Relaxed structures: Tl2O

In Tl2O, every Tl atom was replaced by Na or In. Each began in the structure of Tl2O, and the atoms and the lattice relaxed within its symmetry.

Tl2O (R-3m), relaxed in LDA (SIESTA):
{"group": "R-3m", "cell": {"a": 3.489, "c": 36.563}, "sites": [["O", "6c", 0, 0, 0.4166], ["Tl", "6c", 0, 0, 0.1239], ["Tl", "6c", 0, 0, 0.291]]}

In2O (R-3m), relaxed in LDA (SIESTA):
{"group": "R-3m", "cell": {"a": 3.182, "c": 38.281}, "sites": [["In", "6c", 0, 0, 0.1233], ["In", "6c", 0, 0, 0.2908], ["O", "6c", 0, 0, 0.416]]}
